Relaxed structures: NiAg5Cu6Sn4

One point defect at a time was put into NiAg5Cu6Sn4: Ag-on-Cu antisite (next to 2 Ag, 4 Cu, 2 Ni and 4 Sn); Ag vacancy (site 4 of 5); Sn vacancy (next to 8 Ag and 4 Cu). The perfect cell has 32 atoms. Its lattice was held, and the atoms relaxed.

NiAg5Cu6Sn4 (Pm), relaxed in PBEsol:
{"group": "Pm", "cell": {"a": 4.814, "b": 4.439, "c": 11.678, "beta": 91.09}, "sites": [["Ag", "1a", 0.3042, 0, 0.7391], ["Ag", "1a", 0.309, 0, 0.2567], ["Ag", "1a", 0.812, 0, 0.8803], ["Ag", "1b", 0.1434, 0.5, 0.1282], ["Ag", "1b", 0.1745, 0.5, 0.8748], ["Cu", "1a", 0.8158, 0, 0.1312], ["Cu", "1a", 0.8474, 0, 0.3835], ["Cu", "1a", 0.8491, 0, 0.6035], ["Cu", "1b", 0.1568, 0.5, 0.6061], ["Cu", "1b", 0.664, 0.5, 0.0133], ["Cu", "1b", 0.6965, 0.5, 0.4952], ["Ni", "1b", 0.1746, 0.5, 0.3873], ["Sn", "1a", 0.3333, 0, 0.0087], ["Sn", "1a", 0.346, 0, 0.4959], ["Sn", "1b", 0.6854, 0.5, 0.2672], ["Sn", "1b", 0.6881, 0.5, 0.7288]]}

A neutral Ag-on-Cu antisite (next to 2 Ag, 4 Cu, 2 Ni and 4 Sn) in NiAg5Cu6Sn4 (Pm), 32-atom cell, relaxed in PBEsol:
32
Lattice="-4.8133 4.4388 -0.046 4.8133 4.4388 0.046 -0.11 -4.4388 -11.6778" pbc="T T T"
Sn -1.729 0 -11.589
Sn 3.095 0 -11.563
Cu 1.498 -2.219 -11.53
Cu 1.498 2.219 -11.53
Ag -0.794 -2.226 -10.196
Cu -4.036 0 -10.22
Cu 0.759 0 -10.22
Ag -0.794 2.226 -10.196
Ag -1.547 0 -8.702
Ag 3.204 0 -8.671
Sn 1.437 2.153 -8.589
Sn -3.376 2.286 -8.635
Cu 0.664 0 -7.16
Ni -0.952 2.187 -7.162
Ag 0.708 4.439 -7.22
Ni 3.862 2.251 -7.116
Sn -1.668 0 -5.853
Cu 1.426 2.175 -5.866
Cu -3.387 2.264 -5.912
Sn -1.734 4.439 -5.874
Cu 0.697 0 -4.564
Cu -0.774 2.235 -4.6
Cu 4.039 2.204 -4.554
Cu 0.709 4.439 -4.53
Sn -3.329 2.22 -3.183
Sn 1.484 2.219 -3.137
Ag -1.505 4.439 -3.048
Ag 3.317 4.439 -2.997
Ag -0.852 2.224 -1.468
Ag -0.852 6.653 -1.468
Ag -3.929 4.439 -1.446
Ag 0.881 4.439 -1.403

A neutral Ag vacancy (site 4 of 5) in NiAg5Cu6Sn4 (Pm), 32-atom cell, relaxed in PBEsol:
31
Lattice="-4.8133 4.4388 -0.046 4.8133 4.4388 0.046 -0.11 -4.4388 -11.6778" pbc="T T T"
Sn -1.685 0 -11.487
Sn 3.133 0 -11.496
Cu 1.49 -2.233 -11.426
Cu 1.49 2.233 -11.426
Cu -4.071 0 -10.186
Cu 0.8 0 -10.098
Ag -0.806 -2.127 -10.022
Ag -0.806 2.127 -10.022
Ag 3.213 0 -8.637
Sn -3.279 2.104 -8.589
Sn 1.534 2.335 -8.543
Cu 0.611 0 -7.437
Ni -0.884 2.25 -7.189
Cu 0.615 4.439 -7.164
Ni 3.929 2.189 -7.143
Sn -1.704 0 -6.147
Cu -3.409 2.208 -5.945
Cu 1.404 2.23 -5.899
Sn -1.753 4.439 -5.878
Cu 0.62 0 -4.784
Cu -0.823 2.207 -4.651
Cu 3.991 2.231 -4.605
Cu 0.722 4.439 -4.615
Sn -3.364 2.247 -3.213
Sn 1.449 2.192 -3.167
Ag 3.31 4.439 -3.109
Ag -1.443 4.439 -3.012
Ag -0.863 2.206 -1.426
Ag -3.896 4.439 -1.409
Ag 0.931 4.439 -1.352
Ag -0.863 6.672 -1.426

A neutral Sn vacancy (next to 8 Ag and 4 Cu) in NiAg5Cu6Sn4 (Pm), 32-atom cell, relaxed in PBEsol:
31
Lattice="-4.8133 4.4388 -0.046 4.8133 4.4388 0.046 -0.11 -4.4388 -11.6778" pbc="T T T"
Sn 3.258 0 -11.612
Cu 1.425 -2.177 -11.452
Cu 1.425 2.177 -11.452
Ag -0.935 -2.045 -10.313
Ag -0.935 2.045 -10.313
Cu -3.898 0 -10.226
Cu 0.85 0 -10.073
Ag -1.613 0 -8.678
Ag 3.331 0 -8.73
Sn -3.42 2.215 -8.667
Sn 1.393 2.224 -8.621
Cu 0.687 0 -7.252
Ni -0.858 2.213 -7.193
Cu 0.697 4.439 -7.211
Ni 3.956 2.225 -7.147
Sn -1.693 4.439 -5.973
Sn -1.684 0 -5.884
Cu -3.34 2.218 -5.937
Cu 1.473 2.221 -5.891
Cu 0.738 0 -4.639
Cu -0.767 2.206 -4.636
Cu 4.046 2.233 -4.59
Cu 0.718 4.439 -4.629
Ag -1.515 4.439 -3.172
Sn -3.446 2.192 -3.085
Sn 1.368 2.246 -3.039
Ag 3.382 4.439 -2.975
Ag -1.05 2.34 -1.433
Ag -1.05 6.537 -1.433
Ag -3.536 4.439 -1.216
Ag 0.728 4.439 -1.136
